Relaxed structures: CuH

Films of CuH with (10-10) faces were cut to different thicknesses. Each has the bulk's composition, and bare surfaces. The in-plane lattice was held at the bulk's, and all atoms relaxed.

The (10-10) surface of CuH (P63mc), 4.9 Å film, relaxed in PBEsol (GPAW):
8
Lattice="2.8283 0 0 0 4.4996 0 0 0 16.2659" pbc="T T F"
H 1.414 2.85 6.213
Cu 0 2.278 7.03
Cu 1.414 4.359 7.005
H 0 0.637 7.387
H 0 2.887 8.879
Cu 0 0.029 9.236
Cu 1.414 2.109 9.261
H 1.414 0.6 10.053

The (10-10) surface of CuH (P63mc), 7.3 Å film, relaxed in PBEsol (GPAW):
12
Lattice="2.8283 0 0 0 4.4996 0 0 0 18.7154" pbc="T T F"
H 1.414 2.692 6.299
Cu 1.414 4.228 6.988
Cu 0 2.195 7.202
H 0 0.552 7.251
H 0 3.006 8.789
Cu 0 0.263 9.116
Cu 1.414 2.513 9.6
H 1.414 0.756 9.926
H 1.414 2.802 11.464
Cu 1.414 4.445 11.514
Cu 0 1.978 11.727
H 0 0.442 12.416

The (10-10) surface of CuH (P63mc), 9.8 Å film, relaxed in PBEsol (GPAW):
16
Lattice="2.8283 0 0 0 4.4996 0 0 0 21.1648" pbc="T T F"
H 1.414 2.629 6.322
Cu 1.414 4.183 6.952
H 0 0.517 7.189
Cu 0 2.163 7.243
H 0 2.934 8.847
Cu 0 0.189 9.063
Cu 1.414 2.424 9.665
H 1.414 0.709 9.861
H 1.414 2.959 11.304
Cu 1.414 0.174 11.5
Cu 0 2.438 12.102
H 0 0.685 12.318
Cu 0 4.413 13.922
H 0 2.767 13.976
Cu 1.414 1.934 14.212
H 1.414 0.38 14.843

The (10-10) surface of CuH (P63mc), 12.2 Å film, relaxed in PBEsol (GPAW):
20
Lattice="2.8283 0 0 0 4.4996 0 0 0 23.6143" pbc="T T F"
H 1.414 2.608 6.314
Cu 1.414 4.167 6.935
H 0 0.499 7.201
Cu 0 2.148 7.237
H 0 2.896 8.853
Cu 0 0.151 9.049
Cu 1.414 2.414 9.69
H 1.414 0.698 9.827
Cu 1.414 0.099 11.436
H 1.414 2.879 11.359
Cu 0 2.349 12.178
H 0 0.63 12.255
H 0 2.948 13.788
Cu 0 0.164 13.924
Cu 1.414 2.4 14.565
H 1.414 0.646 14.761
H 1.414 2.749 16.413
Cu 1.414 4.398 16.377
Cu 0 1.917 16.679
H 0 0.358 17.3
